Relaxed structures: Co3Ni

In Co3Ni, every Ni atom was replaced by Fe, Cu or Mo. Each began in the structure of Co3Ni, and the atoms and the lattice relaxed within its symmetry.

Co3Ni (P63/mmc), spin-polarized, relaxed in AM05 (Quantum ESPRESSO):
{"group": "P6_3/mmc", "cell": {"a": 4.898, "c": 3.958}, "sites": [["Co", "6h", 0.1655, 0.3309, 0.25], ["Ni", "2d", "1/3", "2/3", 0.75]]}

Co3Ni (P63/mmc), spin-polarized, relaxed in SCAN+rVV10 (VASP):
{"group": "P6_3/mmc", "cell": {"a": 4.905, "c": 3.977}, "sites": [["Co", "6h", 0.1653, 0.3305, 0.25], ["Ni", "2d", "1/3", "2/3", 0.75]]}

Co3Ni (P63/mmc), spin-polarized, relaxed in TPSS (VASP):
{"group": "P6_3/mmc", "cell": {"a": 4.928, "c": 3.994}, "sites": [["Co", "6h", 0.1657, 0.3314, 0.25], ["Ni", "2d", "1/3", "2/3", 0.75]]}

Co3Fe (P63/mmc), spin-polarized, relaxed in PBEsol (VASP):
{"group": "P6_3/mmc", "cell": {"a": 4.922, "c": 4.032}, "sites": [["Co", "6h", 0.1661, 0.3323, 0.25], ["Fe", "2d", "1/3", "2/3", 0.75]]}

Co3Fe (P63/mmc), spin-polarized, relaxed in AM05 (Quantum ESPRESSO):
{"group": "P6_3/mmc", "cell": {"a": 4.912, "c": 4.022}, "sites": [["Co", "6h", 0.1662, 0.3323, 0.25], ["Fe", "2d", "1/3", "2/3", 0.75]]}

Co3Fe (P63/mmc), spin-polarized, relaxed in TPSS (VASP):
{"group": "P6_3/mmc", "cell": {"a": 4.942, "c": 4.069}, "sites": [["Co", "6h", 0.1661, 0.3322, 0.25], ["Fe", "2d", "1/3", "2/3", 0.75]]}

Co3Cu (P63/mmc), spin-polarized, relaxed in AM05 (Quantum ESPRESSO):
{"group": "P6_3/mmc", "cell": {"a": 4.93, "c": 4.008}, "sites": [["Co", "6h", 0.1656, 0.3313, 0.25], ["Cu", "2d", "1/3", "2/3", 0.75]]}

Co3Cu (P63/mmc), spin-polarized, relaxed in SCAN+rVV10 (VASP):
{"group": "P6_3/mmc", "cell": {"a": 4.94, "c": 4.057}, "sites": [["Co", "6h", 0.1651, 0.3302, 0.25], ["Cu", "2d", "1/3", "2/3", 0.75]]}

Co3Cu (P63/mmc), spin-polarized, relaxed in TPSS (VASP):
{"group": "P6_3/mmc", "cell": {"a": 4.967, "c": 4.049}, "sites": [["Co", "6h", 0.1655, 0.3311, 0.25], ["Cu", "2d", "1/3", "2/3", 0.75]]}

Co3Mo (P63/mmc), spin-polarized, relaxed in PBEsol (VASP):
{"group": "P6_3/mmc", "cell": {"a": 5.036, "c": 4.028}, "sites": [["Co", "6h", 0.1617, 0.3235, 0.25], ["Mo", "2d", "1/3", "2/3", 0.75]]}

Co3Mo (P63/mmc), spin-polarized, relaxed in AM05 (Quantum ESPRESSO):
{"group": "P6_3/mmc", "cell": {"a": 5.022, "c": 4.014}, "sites": [["Co", "6h", 0.1616, 0.3232, 0.25], ["Mo", "2d", "1/3", "2/3", 0.75]]}

Co3Mo (P63/mmc), spin-polarized, relaxed in TPSS (VASP):
{"group": "P6_3/mmc", "cell": {"a": 5.063, "c": 4.059}, "sites": [["Co", "6h", 0.1617, 0.3234, 0.25], ["Mo", "2d", "1/3", "2/3", 0.75]]}

Co3Mo (P63/mmc), held on the lattice of Co3Ni, spin-polarized, relaxed in PBEsol (VASP):
{"group": "P6_3/mmc", "cell": {"a": 4.904, "c": 3.97}, "sites": [["Co", "6h", 0.1616, 0.3231, 0.25], ["Mo", "2d", "1/3", "2/3", 0.75]]}

Co3Mo (P63/mmc), held on the lattice of Co3Ni, spin-polarized, relaxed in AM05 (Quantum ESPRESSO) (doubtful):
{"group": "P6_3/mmc", "cell": {"a": 4.898, "c": 3.958}, "sites": [["Co", "6h", 0.1615, 0.323, 0.25], ["Mo", "2d", "1/3", "2/3", 0.75]]}

Co3Mo (P63/mmc), held on the lattice of Co3Ni, spin-polarized, relaxed in TPSS (VASP) (doubtful):
{"group": "P6_3/mmc", "cell": {"a": 4.928, "c": 3.994}, "sites": [["Co", "6h", 0.1617, 0.3233, 0.25], ["Mo", "2d", "1/3", "2/3", 0.75]]}
